Relaxed structures: RuO2

In RuO2, one O atom in 32 was replaced by P or Se. All runs used one cell of 48 atoms, in which the atoms and the lattice relaxed.

P substituting for O in RuO2 (Pa-3), 1 in 32, relaxed in r2SCAN:
{"group": "R3", "cell": {"a": 13.876, "c": 8.327}, "sites": [["O", "3a", 0, 0, 0.3895], ["O", "9b", 0.0027, 0.5013, 0.6479], ["O", "9b", 0.0165, 0.1328, 0.8835], ["O", "9b", 0.0173, 0.6341, 0.8838], ["O", "9b", 0.0324, 0.2168, 0.2192], ["O", "9b", 0.0495, 0.8446, 0.4506], ["O", "9b", 0.0512, 0.3521, 0.4495], ["O", "9b", 0.1305, 0.1161, 0.1216], ["O", "9b", 0.1489, 0.698, 0.4478], ["O", "9b", 0.1726, 0.8265, 0.6857], ["O", "9b", 0.1768, 0.46, 0.2137], ["P", "3a", 0, 0, 0.5917], ["Ru", "3a", 0, 0, 0.0029], ["Ru", "9b", 0.001, 0.7526, 0.0002], ["Ru", "9b", 0.0852, 0.4184, 0.6664], ["Ru", "9b", 0.0867, 0.1746, 0.6674], ["Ru", "9b", 0.1663, 0.8327, 0.3335], ["Ru", "9b", 0.1745, 0.0871, 0.3346]]}

P substituting for O in RuO2 (Pa-3), 1 in 32, relaxed in PBEsol:
{"group": "R3", "cell": {"a": 13.814, "c": 8.284}, "sites": [["O", "3a", 0, 0, 0.3867], ["O", "9b", 0.0022, 0.501, 0.6479], ["O", "9b", 0.0165, 0.133, 0.8833], ["O", "9b", 0.0171, 0.6339, 0.884], ["O", "9b", 0.0327, 0.2166, 0.2194], ["O", "9b", 0.0492, 0.8446, 0.4503], ["O", "9b", 0.0509, 0.3517, 0.4496], ["O", "9b", 0.1304, 0.1163, 0.121], ["O", "9b", 0.1488, 0.698, 0.4478], ["O", "9b", 0.1727, 0.8264, 0.6862], ["O", "9b", 0.1767, 0.4606, 0.214], ["P", "3a", 0, 0, 0.5941], ["Ru", "3a", 0, 0, 0.0019], ["Ru", "9b", 0.0002, 0.2484, 0], ["Ru", "9b", 0.0012, 0.7527, 0.0003], ["Ru", "9b", 0.0871, 0.1754, 0.667], ["Ru", "9b", 0.1664, 0.8326, 0.3336], ["Ru", "9b", 0.1735, 0.0867, 0.3348]]}

P substituting for O in RuO2 (Pa-3), 1 in 32, relaxed in HSE06:
{"group": "R3", "cell": {"a": 13.788, "c": 8.26}, "sites": [["O", "3a", 0, 0, 0.3891], ["O", "9b", 0.0028, 0.5014, 0.6463], ["O", "9b", 0.0162, 0.1325, 0.8821], ["O", "9b", 0.0166, 0.6336, 0.8836], ["O", "9b", 0.0329, 0.2165, 0.2184], ["O", "9b", 0.0499, 0.8442, 0.451], ["O", "9b", 0.0509, 0.3516, 0.4503], ["O", "9b", 0.1303, 0.1164, 0.1218], ["O", "9b", 0.15, 0.6985, 0.4484], ["O", "9b", 0.1726, 0.8268, 0.6882], ["O", "9b", 0.1768, 0.4601, 0.2139], ["P", "3a", 0, 0, 0.5907], ["Ru", "3a", 0, 0, 0.0024], ["Ru", "9b", 0.0002, 0.248, 0.9993], ["Ru", "9b", 0.0009, 0.7527, 0.0008], ["Ru", "9b", 0.0874, 0.9121, 0.6675], ["Ru", "9b", 0.1663, 0.8325, 0.3333], ["Ru", "9b", 0.1742, 0.0868, 0.3344]]}

Se substituting for O in RuO2 (Pa-3), 1 in 32, relaxed in r2SCAN:
{"group": "R3", "cell": {"a": 13.924, "c": 8.32}, "sites": [["O", "3a", 0, 0, 0.3772], ["O", "9b", 0.0011, 0.5005, 0.6476], ["O", "9b", 0.0175, 0.6338, 0.8836], ["O", "9b", 0.0181, 0.1358, 0.8846], ["O", "9b", 0.033, 0.2164, 0.2196], ["O", "9b", 0.05, 0.8442, 0.4493], ["O", "9b", 0.0506, 0.3519, 0.45], ["O", "9b", 0.1303, 0.1161, 0.1195], ["O", "9b", 0.1464, 0.6971, 0.4473], ["O", "9b", 0.1736, 0.8262, 0.6864], ["O", "9b", 0.1761, 0.4607, 0.2127], ["Ru", "3a", 0, 0, 0.0003], ["Ru", "9b", 0.0014, 0.2489, 0.0007], ["Ru", "9b", 0.0019, 0.7532, 0.0006], ["Ru", "9b", 0.0911, 0.9084, 0.6654], ["Ru", "9b", 0.1668, 0.8327, 0.3328], ["Ru", "9b", 0.1719, 0.0858, 0.3342], ["Se", "3a", 0, 0, 0.6197]]}

Se substituting for O in RuO2 (Pa-3), 1 in 32, relaxed in PBEsol:
{"group": "R3", "cell": {"a": 13.857, "c": 8.283}, "sites": [["O", "3a", 0, 0, 0.3709], ["O", "9b", 0.0003, 0.5, 0.648], ["O", "9b", 0.0173, 0.6336, 0.884], ["O", "9b", 0.0184, 0.1366, 0.8847], ["O", "9b", 0.0333, 0.2162, 0.2197], ["O", "9b", 0.0498, 0.8446, 0.4488], ["O", "9b", 0.0504, 0.3515, 0.45], ["O", "9b", 0.1303, 0.1162, 0.1184], ["O", "9b", 0.1462, 0.6972, 0.4474], ["O", "9b", 0.1738, 0.826, 0.6864], ["O", "9b", 0.1766, 0.4616, 0.213], ["Ru", "3a", 0, 0, 0.9985], ["Ru", "9b", 0.0018, 0.2495, 0.0011], ["Ru", "9b", 0.0022, 0.7532, 0.0005], ["Ru", "9b", 0.0915, 0.9082, 0.6655], ["Ru", "9b", 0.1669, 0.8326, 0.3328], ["Ru", "9b", 0.1703, 0.0851, 0.3341], ["Se", "3a", 0, 0, 0.6274]]}

Se substituting for O in RuO2 (Pa-3), 1 in 32, relaxed in HSE06:
{"group": "R3", "cell": {"a": 13.845, "c": 8.245}, "sites": [["O", "3a", 0, 0, 0.3835], ["O", "9b", 0.0019, 0.5007, 0.6458], ["O", "9b", 0.0171, 0.6333, 0.8829], ["O", "9b", 0.0173, 0.1348, 0.8825], ["O", "9b", 0.0334, 0.2164, 0.2188], ["O", "9b", 0.0504, 0.3514, 0.4507], ["O", "9b", 0.0504, 0.8432, 0.4503], ["O", "9b", 0.13, 0.1161, 0.1207], ["O", "9b", 0.1471, 0.6975, 0.4482], ["O", "9b", 0.1736, 0.8262, 0.6885], ["O", "9b", 0.1756, 0.46, 0.2127], ["Ru", "3a", 0, 0, 0.0005], ["Ru", "9b", 0.0012, 0.2483, 0.0001], ["Ru", "9b", 0.0018, 0.7534, 0.0011], ["Ru", "9b", 0.0906, 0.908, 0.6655], ["Ru", "9b", 0.1668, 0.8327, 0.3329], ["Ru", "9b", 0.173, 0.0861, 0.3342], ["Se", "3a", 0, 0, 0.6116]]}
